Computed properties of WNbRe2Te8 (Imm2)

WNbRe2Te8 was built from WMoRe2Te8 (Imm2; itself made from MoTe2 by substitution) by replacing Mo by Nb.

The geometry is from r2SCAN+rVV10 (VASP, 500 eV cutoff) under symmetry constraints. Values from rev-vdW-DF2 (VASP) follow a separate relaxation.

Computing times, on virtual CPUs of a shared Intel Xeon server
Method | k-points | One run
r2SCAN+rVV10 (VASP) | 8×8×8 | 5.7 min on 16 CPUs
rev-vdW-DF2 (VASP) | 8×8×8 | 2.9 min on 16 CPUs
One run is the wall time to compute the 12-atom cell from scratch, at fixed geometry with those k-points, plus any analysis of its bands, orbitals and charges, which differs between methods.

A machine-learned potential finds that this structure, once disturbed, distorts and gains at least 43 meV per atom. The density of states is a broadened average over interpolated bands, and can be 20% or more from the value at the Fermi level itself. A review of the runs doubts the density of states, as the average over energy may be far from the value at the Fermi level itself, and can even change the other way.

data_WNbRe2Te8
_symmetry_space_group_name_H-M 'Imm2'
_symmetry_Int_Tables_number 44
_cell_length_a 3.654
_cell_length_b 27.254
_cell_length_c 6.285
_cell_angle_alpha 90
_cell_angle_beta 90
_cell_angle_gamma 90
loop_
_atom_site_label
_atom_site_fract_x
_atom_site_fract_y
_atom_site_fract_z
Nb1 0 0 0.6756
Te1 0 0.0642 0.3289
Te2 0 0.3116 0.6678
Te3 0 0.1885 0.6674
Te4 0 0.4327 0.336
W1 0.5 0 0.1576
Re1 0 0.2501 0.3332

Formation energy (eV/atom): r2SCAN+rVV10 gives −0.082, rev-vdW-DF2 gives −0.031
Volume per atom (Å³): r2SCAN+rVV10 gives 26.08, rev-vdW-DF2 gives 25.59
Density of states within 0.4 eV of E_F (states/eV per atom): r2SCAN+rVV10 gives 0.54, rev-vdW-DF2 gives 0.61

It has no band gap in r2SCAN+rVV10.